Relaxed structures from a DFT study of Y on W's site in WO3 (P21/c)

They can include metastable forms and reference structures, such as a clean host or a free molecule. Learned potentials proposed many of the starting structures, and made any amorphous part.

A periodic cell (O48W15Y, charge -2, net moment 1 μB), relaxed in HSE06:
64
Lattice="0 -10.3897 0 10.5708 0 0.0118 5.0934 -5.1948 7.7434" pbc="T T T"
O 3.834 -6.828 0.024
O 2.5 -10.815 1.464
O 10.022 -10.249 1.596
W 6.527 -9.236 1.649
O 7.695 -5.311 1.622
O 5.05 -4.936 1.634
W 1.26 -4.033 1.649
O 5 -10.171 1.713
O 10.283 -4.934 1.697
O 7.6 -10.642 1.834
O 2.401 -5.444 1.766
Y 1.235 -9.141 1.86
O 5.542 -7.531 2.025
W 3.819 -11.789 2.14
O 8.053 -7.994 2.099
W 6.514 -3.94 2.06
O 5.48 -2.361 2.102
O 10.807 -2.402 2.109
W 9.299 -11.755 2.226
O 10.664 -7.348 2.227
W 4.007 -6.571 2.219
W 9.102 -6.533 2.193
O 2.84 -2.925 2.167
O 8.077 -2.773 2.16
O 2.999 -7.983 2.409
O 6.466 -9.314 3.81
O 6.498 -4.244 3.824
O 11.75 -4.171 3.829
O 3.778 -11.379 3.854
O 8.985 -6.155 3.908
O 4.083 -6.108 3.916
O 9.318 -11.412 3.951
O 11.675 -9.63 4.114
O 4.901 -13.156 5.446
O 7.657 -12.812 5.399
W 6.476 -9.035 5.529
O 10.229 -8.018 5.485
O 12.919 -7.585 5.539
W 11.759 -3.851 5.543
O 12.884 -12.822 5.572
O 4.958 -7.986 5.606
O 7.617 -7.638 5.588
O 10.243 -13.193 5.663
W 6.448 -14.056 5.802
O 5.301 -10.572 5.943
O 7.914 -10.273 5.924
O 10.627 -5.414 5.934
O 13.252 -5.04 5.943
W 14.376 -11.598 6.003
O 13.195 -10.216 5.986
W 11.752 -8.862 5.98
W 9.098 -6.398 6.012
W 9.177 -11.616 6.082
W 14.485 -6.401 6.054
O 5.371 -5.353 6.112
O 7.951 -5.026 6.069
O 10.577 -10.56 6.272
O 6.449 -13.725 7.508
O 11.736 -14.133 7.661
O 14.352 -11.957 7.707
O 6.455 -8.894 7.671
O 11.735 -8.674 7.736
O 9.17 -6.868 7.688
O 14.307 -6.823 7.727

A periodic cell (O48W15Y, charge -1), relaxed in DD-RSH-CAM:
64
Lattice="0 -10.3897 0 10.5708 0 0.0118 5.0934 -5.1948 7.7434" pbc="T T T"
O 4.111 -1.598 0.015
O 9.253 -6.612 0.081
O 10.095 -10.317 1.579
Y 1.195 -9.048 1.586
O 5.094 -4.955 1.621
W 6.537 -3.842 1.577
O 2.603 -10.693 1.688
W 6.547 -9.235 1.702
O 7.722 -5.245 1.7
W 1.265 -4.035 1.688
O 2.458 -5.362 1.786
O 7.666 -10.583 1.859
O 5.067 -10.209 1.884
O 10.327 -4.961 1.86
O 2.933 -7.867 2.125
O 8.008 -7.929 2.101
O 5.524 -7.56 2.079
O 2.807 -2.852 2.137
O 8.035 -2.736 2.091
O 5.469 -2.387 2.071
O 10.778 -2.432 2.126
W 9.305 -11.77 2.203
W 4.05 -6.539 2.2
W 3.85 -11.792 2.254
O 10.586 -7.394 2.311
W 9.08 -6.509 2.288
O 6.446 -4.189 3.805
O 9.29 -11.454 3.921
O 11.759 -9.45 3.867
O 6.538 -9.265 3.876
O 4.034 -6.185 3.909
O 11.841 -4.109 3.901
O 3.895 -11.616 4.011
O 8.911 -6.171 3.998
O 7.766 -12.933 5.446
W 11.778 -8.981 5.507
O 10.241 -7.959 5.518
O 12.952 -7.661 5.47
W 6.686 -3.935 5.487
W 6.464 -9.03 5.578
O 4.973 -8.001 5.616
W 11.796 -3.839 5.601
O 10.352 -13.14 5.665
O 13.033 -12.901 5.733
O 7.642 -7.678 5.748
O 7.899 -10.328 5.934
O 10.558 -5.361 5.939
W 9.189 -11.589 6.028
O 5.301 -10.581 5.955
O 10.602 -10.507 6.048
O 13.194 -10.225 6.024
W 14.474 -6.423 6.039
O 5.345 -5.374 6.043
O 13.196 -5.133 5.979
O 5.089 -13.269 6.058
W 14.364 -11.547 6.123
W 9.197 -6.513 6.07
O 7.901 -5.088 6.163
O 5.922 -13.494 7.189
O 11.71 -8.726 7.61
O 11.683 -14.182 7.714
O 9.072 -11.929 7.716
O 6.387 -8.954 7.712
O 14.328 -6.842 7.698

A periodic cell (O48W15Y, charge -2, net moment 1 μB), relaxed in DD-RSH-CAM:
64
Lattice="0 -10.3897 0 10.5708 0 0.0118 5.0934 -5.1948 7.7434" pbc="T T T"
O 4.129 -1.593 0.027
O 9.246 -6.618 0.104
O 10.094 -10.293 1.588
Y 1.195 -9.025 1.586
O 5.085 -4.943 1.635
W 6.534 -3.828 1.593
O 2.588 -10.687 1.667
W 6.546 -9.227 1.702
O 7.711 -5.246 1.7
W 1.263 -4.031 1.691
O 7.661 -10.585 1.841
O 2.451 -5.366 1.782
O 5.06 -10.198 1.875
O 10.317 -4.95 1.863
O 2.946 -7.87 2.105
O 8.014 -7.934 2.105
O 5.533 -7.55 2.085
O 2.807 -2.848 2.115
O 8.041 -2.734 2.082
O 5.467 -2.377 2.096
O 10.781 -2.42 2.123
W 3.842 -11.777 2.243
W 9.306 -11.758 2.192
W 4.054 -6.531 2.192
O 10.588 -7.378 2.328
W 9.075 -6.5 2.29
O 6.466 -4.176 3.801
O 9.268 -11.452 3.905
O 11.783 -9.433 3.85
O 6.536 -9.281 3.86
O 4.02 -6.187 3.897
O 11.844 -4.114 3.878
O 3.863 -11.594 3.989
O 8.888 -6.159 3.992
O 7.797 -12.971 5.489
W 11.757 -9.022 5.508
O 10.323 -7.875 5.504
O 13.006 -7.686 5.511
W 6.648 -3.985 5.501
W 6.469 -9.136 5.574
O 5.057 -7.94 5.632
W 11.77 -3.955 5.593
O 10.421 -13.068 5.664
O 13.058 -12.914 5.742
O 7.697 -7.737 5.758
O 5.246 -10.555 5.921
O 7.878 -10.357 5.929
O 10.536 -5.314 5.907
W 9.186 -11.669 6.022
O 10.547 -10.444 6.01
W 14.459 -6.495 6.034
O 5.332 -5.34 6.003
O 13.21 -5.124 5.973
O 5.14 -13.204 6.079
W 14.294 -11.603 6.138
O 13.165 -10.237 6.056
W 9.13 -6.563 6.075
O 7.894 -5.098 6.182
O 5.949 -13.468 7.213
O 11.693 -8.715 7.631
O 11.682 -14.172 7.721
O 9.097 -11.922 7.726
O 6.382 -8.965 7.716
O 14.344 -6.83 7.715

A periodic cell (O48W15Y, charge -3), relaxed in DD-RSH-CAM:
64
Lattice="0 -10.3897 0 10.5708 0 0.0118 5.0934 -5.1948 7.7434" pbc="T T T"
O 3.903 -6.764 0.014
O 2.543 -10.775 1.543
O 10.043 -10.277 1.607
W 6.525 -9.226 1.693
Y 1.228 -9.094 1.683
O 7.746 -5.283 1.687
O 5.074 -4.969 1.685
W 1.267 -4.025 1.689
W 6.532 -3.874 1.738
O 5.03 -10.181 1.802
O 2.435 -5.396 1.801
O 10.323 -4.952 1.775
O 7.623 -10.596 1.88
O 8.033 -7.966 2.099
O 5.53 -7.548 2.073
O 8.048 -2.727 2.139
O 5.439 -2.37 2.107
O 10.779 -2.419 2.117
W 3.817 -11.776 2.204
W 9.298 -11.753 2.224
W 4.021 -6.554 2.23
W 9.105 -6.534 2.239
O 2.803 -2.884 2.193
O 2.972 -7.929 2.263
O 10.645 -7.36 2.252
O 6.5 -4.163 3.807
O 3.755 -11.383 3.902
O 9.316 -11.42 3.934
O 6.479 -9.283 3.858
O 4.015 -6.183 3.93
O 8.992 -6.213 3.943
O 11.76 -4.135 3.875
O 11.752 -9.49 3.983
O 4.93 -13.098 5.425
O 7.733 -12.832 5.401
W 6.458 -14.1 5.589
W 6.463 -9.025 5.565
W 11.738 -8.999 5.625
O 10.268 -7.945 5.576
O 12.966 -7.695 5.561
W 11.751 -3.841 5.579
O 10.288 -13.155 5.691
O 12.936 -12.89 5.664
O 4.996 -7.964 5.651
O 7.659 -7.704 5.67
O 7.878 -10.31 5.95
O 5.283 -10.54 5.972
O 10.566 -5.353 5.963
O 5.261 -5.329 6.035
O 7.89 -5.112 6.008
O 13.16 -5.122 5.968
W 9.131 -11.626 6.065
W 14.408 -11.618 6.062
O 10.545 -10.53 6.125
O 13.171 -10.309 6.082
W 9.107 -6.406 6.062
W 14.436 -6.419 6.066
O 6.452 -13.835 7.365
O 11.706 -14.156 7.711
O 6.441 -8.917 7.719
O 11.703 -8.774 7.736
O 9.159 -6.808 7.738
O 14.309 -6.817 7.737
O 14.415 -11.972 7.752

A periodic cell (O48W15Y, charge -2, net moment 1 μB), relaxed in DD-RSH-CAM:
64
Lattice="0 -10.3897 0 10.5708 0 0.0118 5.0934 -5.1948 7.7434" pbc="T T T"
O 3.832 -6.77 0.015
O 2.546 -10.773 1.506
O 10.039 -10.276 1.636
W 6.527 -9.242 1.659
O 7.727 -5.272 1.657
O 5.085 -4.96 1.655
W 1.261 -4.038 1.658
O 5.032 -10.198 1.765
O 2.431 -5.407 1.82
O 10.316 -4.96 1.751
O 7.626 -10.602 1.902
Y 1.232 -9.138 1.858
O 5.512 -7.559 1.987
W 3.825 -11.791 2.141
O 8.019 -7.954 2.05
W 6.516 -3.93 2.055
O 2.811 -2.888 2.12
O 8.044 -2.736 2.116
O 5.454 -2.386 2.063
O 10.775 -2.425 2.066
W 9.293 -11.764 2.226
O 10.62 -7.378 2.194
W 4.012 -6.569 2.212
W 9.092 -6.53 2.194
O 2.973 -7.941 2.351
O 6.461 -9.245 3.826
O 6.494 -4.195 3.813
O 11.747 -4.098 3.844
O 9.331 -11.475 3.945
O 3.772 -11.44 3.852
O 4.1 -6.169 3.908
O 8.975 -6.214 3.906
O 11.653 -9.582 4.098
O 7.701 -12.86 5.423
O 4.951 -13.115 5.479
W 6.481 -9.036 5.536
O 10.273 -7.97 5.52
O 12.931 -12.874 5.632
O 7.661 -7.69 5.643
O 12.965 -7.643 5.569
W 11.763 -3.852 5.553
O 10.289 -13.155 5.717
O 5.006 -7.947 5.661
W 6.457 -14.062 5.803
O 5.253 -10.53 5.904
O 7.87 -10.323 5.878
O 13.148 -10.268 5.945
O 10.578 -5.37 5.894
O 13.206 -5.094 5.89
W 14.375 -11.595 6.002
W 11.754 -8.872 5.983
W 9.095 -6.396 6.01
W 14.482 -6.403 6.047
O 7.904 -5.076 6.024
W 9.17 -11.621 6.078
O 5.319 -5.307 6.079
O 10.526 -10.519 6.229
O 6.475 -13.77 7.504
O 11.737 -14.209 7.675
O 14.361 -11.893 7.701
O 6.451 -8.964 7.685
O 11.738 -8.725 7.723
O 9.178 -6.804 7.682
O 14.3 -6.764 7.715
